Relaxed structures: Mo4S3Se3Te2

Biaxial strain was applied to Mo4S3Se3Te2 in the (0001) plane. Positive strain is tensile. Indices refer to the conventional cell of the ordered crystal (P3m1). The atoms and the rest of the lattice relaxed, so that the only stress is the imposed one.

Mo4S3Se3Te2 (P3m1), +0.8% biaxial strain in the (0001) plane, relaxed in PBE+D3(BJ) (GPAW):
{"group": "P3m1", "cell": {"a": 3.302, "c": 25.37}, "sites": [["Mo", "1b", "1/3", "2/3", 0.1259], ["Mo", "1b", "1/3", "2/3", 0.6286], ["Mo", "1c", "2/3", "1/3", 0.388], ["Mo", "1c", "2/3", "1/3", 0.8619], ["S", "1b", "1/3", "2/3", 0.8026], ["S", "1c", "2/3", "1/3", 0.5687], ["S", "1c", "2/3", "1/3", 0.6884], ["Se", "1b", "1/3", "2/3", 0.4531], ["Se", "1b", "1/3", "2/3", 0.928], ["Se", "1c", "2/3", "1/3", 0.191], ["Te", "1b", "1/3", "2/3", 0.313], ["Te", "1c", "2/3", "1/3", 0.0509]]}

Mo4S3Se3Te2 (P3m1), +1.6% biaxial strain in the (0001) plane, relaxed in PBE+D3(BJ) (GPAW):
{"group": "P3m1", "cell": {"a": 3.328, "c": 25.289}, "sites": [["Mo", "1b", "1/3", "2/3", 0.1258], ["Mo", "1b", "1/3", "2/3", 0.6286], ["Mo", "1c", "2/3", "1/3", 0.3879], ["Mo", "1c", "2/3", "1/3", 0.862], ["S", "1b", "1/3", "2/3", 0.8028], ["S", "1c", "2/3", "1/3", 0.5688], ["S", "1c", "2/3", "1/3", 0.6883], ["Se", "1b", "1/3", "2/3", 0.4528], ["Se", "1b", "1/3", "2/3", 0.9279], ["Se", "1c", "2/3", "1/3", 0.1908], ["Te", "1b", "1/3", "2/3", 0.3131], ["Te", "1c", "2/3", "1/3", 0.0511]]}

Mo4S3Se3Te2 (P3m1), +2.4% biaxial strain in the (0001) plane, relaxed in PBE+D3(BJ) (GPAW):
{"group": "P3m1", "cell": {"a": 3.354, "c": 25.209}, "sites": [["Mo", "1b", "1/3", "2/3", 0.1259], ["Mo", "1b", "1/3", "2/3", 0.6285], ["Mo", "1c", "2/3", "1/3", 0.3879], ["Mo", "1c", "2/3", "1/3", 0.862], ["S", "1b", "1/3", "2/3", 0.803], ["S", "1c", "2/3", "1/3", 0.5688], ["S", "1c", "2/3", "1/3", 0.6881], ["Se", "1b", "1/3", "2/3", 0.4526], ["Se", "1b", "1/3", "2/3", 0.9279], ["Se", "1c", "2/3", "1/3", 0.1907], ["Te", "1b", "1/3", "2/3", 0.3133], ["Te", "1c", "2/3", "1/3", 0.0513]]}

Mo4S3Se3Te2 (P3m1), +2.4% biaxial strain in the (0001) plane, other dimensions held, relaxed in PBE+D3(BJ) (GPAW):
{"group": "P3m1", "cell": {"a": 3.354, "c": 25.445}, "sites": [["Mo", "1b", "1/3", "2/3", 0.1259], ["Mo", "1b", "1/3", "2/3", 0.6285], ["Mo", "1c", "2/3", "1/3", 0.3877], ["Mo", "1c", "2/3", "1/3", 0.8622], ["S", "1b", "1/3", "2/3", 0.8037], ["S", "1c", "2/3", "1/3", 0.5692], ["S", "1c", "2/3", "1/3", 0.6876], ["Se", "1b", "1/3", "2/3", 0.4519], ["Se", "1b", "1/3", "2/3", 0.9275], ["Se", "1c", "2/3", "1/3", 0.1901], ["Te", "1b", "1/3", "2/3", 0.3137], ["Te", "1c", "2/3", "1/3", 0.0519]]}
